Relaxed structures: La2Zr2O7

A uniaxial stress strained La2Zr2O7 along [110]. Positive strain is tensile. The atoms and the rest of the lattice relaxed, so that the only stress is the imposed one.

La2Zr2O7 (Fd-3m), -1% uniaxial strain along [110], relaxed in PBEsol (VASP):
{"group": "Imma", "cell": {"a": 7.517, "b": 7.611, "c": 10.772}, "sites": [["La", "4b", 0, 0, 0.5], ["La", "4c", 0.25, 0.25, 0.25], ["O", "4e", 0, 0.25, 0.0827], ["O", "4e", 0, 0.25, 0.3758], ["O", "4e", 0, 0.25, 0.6661], ["O", "16j", 0.2083, 0.0421, 0.8747], ["Zr", "4a", 0, 0, 0], ["Zr", "4d", 0.25, 0.25, 0.75]]}

La2Zr2O7 (Fd-3m), -2% uniaxial strain along [110], relaxed in PBEsol (VASP):
{"group": "Imma", "cell": {"a": 7.441, "b": 7.63, "c": 10.807}, "sites": [["La", "4b", 0, 0, 0.5], ["La", "4c", 0.25, 0.25, 0.25], ["O", "4e", 0, 0.25, 0.0823], ["O", "4e", 0, 0.25, 0.3766], ["O", "4e", 0, 0.25, 0.6651], ["O", "16j", 0.2085, 0.0421, 0.8743], ["Zr", "4a", 0, 0, 0], ["Zr", "4d", 0.25, 0.25, 0.75]]}

La2Zr2O7 (Fd-3m), -3% uniaxial strain along [110], relaxed in PBEsol (VASP):
{"group": "Imma", "cell": {"a": 7.365, "b": 7.649, "c": 10.841}, "sites": [["La", "4b", 0, 0, 0.5], ["La", "4c", 0.25, 0.25, 0.25], ["O", "4e", 0, 0.25, 0.0818], ["O", "4e", 0, 0.25, 0.3775], ["O", "4e", 0, 0.25, 0.6639], ["O", "16j", 0.2087, 0.0421, 0.8739], ["Zr", "4a", 0, 0, 0], ["Zr", "4d", 0.25, 0.25, 0.75]]}

La2Zr2O7 (Fd-3m), -3% uniaxial strain along [110], other dimensions held, relaxed in PBEsol (VASP):
{"group": "Imma", "cell": {"a": 7.365, "b": 7.593, "c": 10.738}, "sites": [["La", "4b", 0, 0, 0.5], ["La", "4c", 0.25, 0.25, 0.25], ["O", "4e", 0, 0.25, 0.0825], ["O", "4e", 0, 0.25, 0.3771], ["O", "4e", 0, 0.25, 0.6636], ["O", "16j", 0.2091, 0.0413, 0.874], ["Zr", "4a", 0, 0, 0], ["Zr", "4d", 0.25, 0.25, 0.75]]}
